Computed properties of Li2ReMoO6 (R-3)

The starting structure is that of LiNbO3 (R-3c), with Nb replaced by equal parts of Re and Mo in one ordered arrangement.

Structure relaxed by PBE in the program Quantum ESPRESSO. Relaxed separately: the machine-learned potential MACE-MPA-0.

Computing times, on virtual CPUs of a shared server
Method | k-points | One run
PBE (Quantum ESPRESSO) | 7×7×7 | 1.8 min on 6 CPUs
rSCAN (VASP) | 7×7×7 | not given
MACE-MPA-0 | n/a | under 1 s on 1 CPU
One run is the wall time to compute the 10-atom cell from scratch, at fixed geometry with those k-points, plus any analysis of its bands, orbitals and charges, which differs between methods.

The density of states is a broadened average over interpolated bands, and can be 20% or more from the value at the Fermi level itself.

Method | Formation energy (eV/atom) | Volume per atom (Å³) | Bulk modulus (GPa) | Density of states at E_F (states/eV per atom)
PBE | −1.878 | 10.47 | n/a | 0.45
MACE-MPA-0 | n/a | 11.00 | 129 | n/a

It has no band gap in PBE, and the states at the Fermi level are mainly Re d, Mo d and O p.

At 0 K, MACE-MPA-0 finds no imaginary vibration in a supercell of 80 atoms.

The crystal is trigonal (R-3). Its primitive cell in extended XYZ format, in Å:
10
Lattice="2.5845 1.4921 4.5263 -2.5845 1.4921 4.5263 0 -2.9843 4.5263" pbc="T T T"
Li 0 0 3.726
Li 0 0 9.853
O 1.56 0.272 5.631
O -1.015 1.216 5.631
O -1.56 -0.272 7.948
O 0.545 1.487 7.948
O 1.015 -1.216 7.948
O -0.545 -1.487 5.631
Mo 0 0 6.789
Re 0 0 0